Triclinic Cu2InGaSe3S from first principles

Cu2InGaSe3S was built from Cu2InAlS4 (I-4) by replacing 75% of the S by Se in an ordered pattern, then replacing Al by Ga.

How was it computed?
We optimised the atoms and lattice with plane-wave HSE06 in our DFT code. For comparison we relaxed it with r2SCAN (our DFT code) and the machine-learned potential SevenNet-0.

Computing times, on virtual CPUs of a shared AMD EPYC server
Method | k-points | One run
HSE06 (our DFT code) | 3×3×3 | 1.9 min on 1 CPU
r2SCAN (our DFT code) | 5×5×6 | 3.5 min on 1 CPU
rSCAN (GPAW) | 5×5×6 | not given
rMGGAC (VASP) | 5×5×6 | not given
HISS (our DFT code) | 3×3×3 | 2.4 min on 1 CPU
SevenNet-0 | n/a | under 1 s on 1 CPU
One run is the wall time to compute the 8-atom cell from scratch, at fixed geometry with those k-points, plus any analysis of its bands, orbitals and charges, which differs between methods. Semilocal runs correct the energies, forces and stresses of HSE06 (our DFT code) and HISS (our DFT code) for a coarse k-mesh, and a single run's time leaves them out.

The formation energy's elemental references include the S8 molecule. The HSE06 k-mesh is coarse, which can put its gap about 0.05 eV off.

What does the calculation predict?
Property | Method and value
Band gap (eV) | HSE06 gives 1.25, r2SCAN gives 0.44
Formation energy (eV/atom) | HSE06 gives −0.629, r2SCAN gives −0.592, SevenNet-0 gives −0.477
Volume per atom (Å³) | HSE06 gives 22.64, r2SCAN gives 22.30, SevenNet-0 gives 22.99
Bulk modulus (GPa) | SevenNet-0 gives 55
Harmonic-mean electron mass (m_e) | r2SCAN gives 0.072

In HSE06 the gap is direct. The hybrid HISS in our DFT code disagrees on the band gap, giving 1.84 eV. OptB88-vdW in the program Quantum ESPRESSO disagrees on the band gap, giving 0.04 eV.

What is known of its stability?
At 0 K, HSE06 finds no imaginary vibration at the zone centre.

Where are the atoms?
The crystal is triclinic (P1). Its primitive cell in fractional coordinates:
a, b, c = 6.916, 6.926, 6.932 Å; α, β, γ = 131.68°, 131.75°, 70.83°
Ga 0.7566 0.2604 0.5136
Se 0.6341 0.1115 0.0065
Se 0.8949 0.899 0.5324
Se 0.3674 0.3702 0.4755
S 0.1052 0.6236 0.9906
Cu 0.0077 0.9822 0.0043
Cu 0.2402 0.7469 0.4746
In 0.4939 0.5061 0.0026